Relaxed structures: CaH2

Films of CaH2 with (110) faces were cut to different thicknesses. Each has the bulk's composition, and bare surfaces. The in-plane lattice was held at the bulk's, and all atoms relaxed.

The (110) surface of CaH2 (Fm-3m), 5.7 Å film, relaxed in PBEsol (GPAW):
9
Lattice="3.7931 0 0 0 5.3643 0 0 0 16.7921" pbc="T T F"
H 0 1.404 6.503
H 0 3.96 6.503
Ca 1.897 2.682 6.619
Ca 0 0 8.396
H 1.897 1.338 8.396
H 1.897 4.026 8.396
Ca 1.897 2.682 10.173
H 0 1.404 10.289
H 0 3.96 10.289

The (110) surface of CaH2 (Fm-3m), 5.7 Å film, relaxed in LDA (SIESTA):
9
Lattice="3.7501 0 0 0 5.3035 0 0 0 16.7921" pbc="T T F"
H 0 1.379 6.524
H 0 3.924 6.524
Ca 1.875 2.652 6.649
Ca 0 0 8.396
H 1.875 1.321 8.396
H 1.875 3.982 8.396
Ca 1.875 2.652 10.143
H 0 1.379 10.268
H 0 3.924 10.268

The (110) surface of CaH2 (Fm-3m), 11.4 Å film, relaxed in PBEsol (GPAW):
18
Lattice="3.7931 0 0 0 5.3643 0 0 0 22.4803" pbc="T T F"
H 0 1.409 6.479
H 0 3.956 6.479
Ca 1.897 2.682 6.641
Ca 0 0 8.318
H 1.897 1.338 8.417
H 1.897 4.027 8.417
H 0 1.338 10.269
Ca 1.897 2.682 10.321
H 0 4.026 10.269
Ca 0 0 12.159
H 1.897 1.344 12.211
H 1.897 4.021 12.211
H 0 1.344 14.064
H 0 4.02 14.064
Ca 1.897 2.682 14.162
Ca 0 0 15.839
H 1.897 1.273 16.001
H 1.897 4.091 16.001

The (110) surface of CaH2 (Fm-3m), 11.4 Å film, relaxed in LDA (SIESTA):
18
Lattice="3.7501 0 0 0 5.3035 0 0 0 22.4803" pbc="T T F"
H 0 1.385 6.542
H 0 3.919 6.542
Ca 1.875 2.652 6.716
Ca 0 0 8.357
H 1.875 1.32 8.462
H 1.875 3.983 8.462
H 0 1.325 10.282
Ca 1.875 2.652 10.337
H 0 3.978 10.282
Ca 0 0 12.143
H 1.875 1.327 12.199
H 1.875 3.977 12.199
H 0 1.331 14.018
H 0 3.972 14.018
Ca 1.875 2.652 14.123
Ca 0 0 15.765
H 1.875 1.267 15.939
H 1.875 4.037 15.939

The (110) surface of CaH2 (Fm-3m), 17.1 Å film, relaxed in PBEsol (GPAW):
27
Lattice="3.7931 0 0 0 5.3643 0 0 0 28.1685" pbc="T T F"
H 0 1.408 6.444
H 0 3.957 6.444
Ca 1.897 2.682 6.604
Ca 0 0 8.289
H 1.897 1.339 8.38
H 1.897 4.025 8.38
H 0 1.335 10.248
H 0 4.029 10.248
Ca 1.897 2.682 10.284
Ca 0 0 12.164
H 1.897 1.344 12.177
H 1.897 4.02 12.177
H 0 1.336 14.084
Ca 1.897 2.682 14.084
H 0 4.029 14.084
Ca 0 0 16.004
H 1.897 1.344 15.992
H 1.897 4.02 15.992
H 0 1.335 17.921
Ca 1.897 2.682 17.884
H 0 4.029 17.921
H 1.897 1.339 19.788
H 1.897 4.025 19.788
Ca 0 0 19.88
Ca 1.897 2.682 21.564
H 0 1.408 21.724
H 0 3.957 21.724

The (110) surface of CaH2 (Fm-3m), 17.1 Å film, relaxed in LDA (SIESTA):
27
Lattice="3.7501 0 0 0 5.3035 0 0 0 28.1685" pbc="T T F"
H 0 1.385 6.589
H 0 3.918 6.589
Ca 1.875 2.652 6.757
Ca 0 0 8.406
H 1.875 1.319 8.503
H 1.875 3.984 8.503
H 0 1.324 10.329
H 0 3.979 10.329
Ca 1.875 2.652 10.366
Ca 0 0 12.206
H 1.875 1.323 12.219
H 1.875 3.98 12.219
H 0 1.326 14.084
Ca 1.875 2.652 14.084
H 0 3.977 14.084
H 1.875 1.323 15.949
H 1.875 3.98 15.949
Ca 0 0 15.963
H 0 1.324 17.84
Ca 1.875 2.652 17.803
H 0 3.979 17.84
H 1.875 1.319 19.666
H 1.875 3.984 19.666
Ca 0 0 19.762
Ca 1.875 2.652 21.412
H 0 1.385 21.58
H 0 3.918 21.58

The (110) surface of CaH2 (Fm-3m), 22.8 Å film, relaxed in PBEsol (GPAW):
36
Lattice="3.7931 0 0 0 5.3643 0 0 0 33.8566" pbc="T T F"
H 0 1.409 6.457
H 0 3.956 6.457
Ca 1.897 2.682 6.616
Ca 0 0 8.298
H 1.897 1.338 8.39
H 1.897 4.027 8.39
H 0 1.337 10.252
Ca 1.897 2.682 10.288
H 0 4.027 10.252
Ca 0 0 12.159
H 1.897 1.342 12.175
H 1.897 4.022 12.175
H 0 1.339 14.07
Ca 1.897 2.682 14.076
H 0 4.026 14.07
Ca 0 0 15.974
H 1.897 1.343 15.978
H 1.897 4.021 15.978
H 0 1.339 17.879
Ca 1.897 2.682 17.882
H 0 4.025 17.879
Ca 0 0 19.78
H 1.897 1.344 19.786
H 1.897 4.021 19.786
H 0 1.34 21.682
Ca 1.897 2.682 21.697
H 0 4.024 21.682
Ca 0 0 23.568
H 1.897 1.345 23.605
H 1.897 4.019 23.605
H 0 1.345 25.466
H 0 4.02 25.466
Ca 1.897 2.682 25.559
Ca 0 0 27.241
H 1.897 1.274 27.4
H 1.897 4.091 27.4

The (110) surface of CaH2 (Fm-3m), 22.8 Å film, relaxed in LDA (SIESTA):
36
Lattice="3.7501 0 0 0 5.3035 0 0 0 33.8566" pbc="T T F"
H 0 1.385 6.619
H 0 3.919 6.619
Ca 1.875 2.652 6.789
Ca 0 0 8.438
H 1.875 1.32 8.535
H 1.875 3.984 8.535
H 0 1.324 10.362
Ca 1.875 2.652 10.401
H 0 3.979 10.362
Ca 0 0 12.24
H 1.875 1.324 12.256
H 1.875 3.98 12.256
H 0 1.326 14.119
Ca 1.875 2.652 14.125
H 0 3.977 14.119
Ca 0 0 15.991
H 1.875 1.325 15.994
H 1.875 3.979 15.994
H 0 1.327 17.862
Ca 1.875 2.652 17.866
H 0 3.976 17.862
Ca 0 0 19.731
H 1.875 1.325 19.738
H 1.875 3.978 19.738
H 0 1.328 21.601
Ca 1.875 2.652 21.617
H 0 3.975 21.601
Ca 0 0 23.456
H 1.875 1.328 23.494
H 1.875 3.976 23.494
H 0 1.332 25.322
H 0 3.972 25.322
Ca 1.875 2.652 25.419
Ca 0 0 27.068
H 1.875 1.267 27.237
H 1.875 4.036 27.237
